Tetragonal Hg2GeSiAs4 from first principles

The starting structure is a calculated one from the Open Quantum Materials Database.

Method
Our DFT code relaxed the cell in r2SCAN, with our DFT code's soft PAW datasets, plane waves to 500 eV, Gaussian smearing of 0.02 eV. A copy was also relaxed with PBEsol (our DFT code), the machine-learned potential PET-OMat-S and the hybrid B1WC (VASP).

Computing times, on virtual CPUs of a shared AMD EPYC server
Method | k-points | One run
r2SCAN (our DFT code) | 6×6×6 | 83 s on 1 CPU
r2SCAN (GPAW) | 6×6×6 | not given
PBEsol (our DFT code) | 6×6×6 | 51 s on 1 CPU
revTPSS (VASP) | 6×6×6 | not given
B1WC (VASP) | 3×3×3 | not given
HSE06 (our DFT code) | 3×3×3 | 62 s on 1 CPU
PET-OMat-S | n/a | under 1 s on 1 CPU
One run is the wall time to compute the 8-atom cell from scratch, at fixed geometry with those k-points, plus any analysis of its bands, orbitals and charges, which differs between methods. Semilocal runs correct the energies, forces and stresses of B1WC (VASP) and HSE06 (our DFT code) for a coarse k-mesh, and a single run's time leaves them out.

B1WC is a global hybrid on the Wu-Cohen GGA, made for ferroelectric oxides.

Structure
{"space_group": "I-4 (No. 82)", "abc_angstrom": [5.941, 5.941, 11.213], "angles": [90, 90, 90], "sites": [["Si", "2c", 0, 0.5, 0.25], ["Ge", "2b", 0, 0, 0.5], ["As", "8g", 0.2167, 0.2559, 0.3722], ["Hg", "2a", 0, 0, 0], ["Hg", "2d", 0.5, 0, 0.25]]}

Si has 4 As at 2.37 Å; Hg has 4 As at 2.64 to 2.65 Å; Ge has 4 As at 2.45 Å.

Properties
Property | r2SCAN | PBEsol | PET-OMat-S | B1WC
Formation energy (eV/atom) | −0.028 | 0.013 | 0.030 | n/a
Volume per atom (Å³) | 24.74 | 24.47 | 25.85 | 24.10
Bulk modulus (GPa) | n/a | 64 | 54 | n/a
Shear modulus (GPa) | n/a | 30 | 26 | n/a
Debye temperature from elasticity (K) | n/a | 242 | 227 | n/a
Highest TO phonon at Γ (cm⁻¹) | 366 | 361 | 345 | n/a

It has no band gap in r2SCAN.

Stability
At 0 K, r2SCAN finds no imaginary vibration at the zone centre.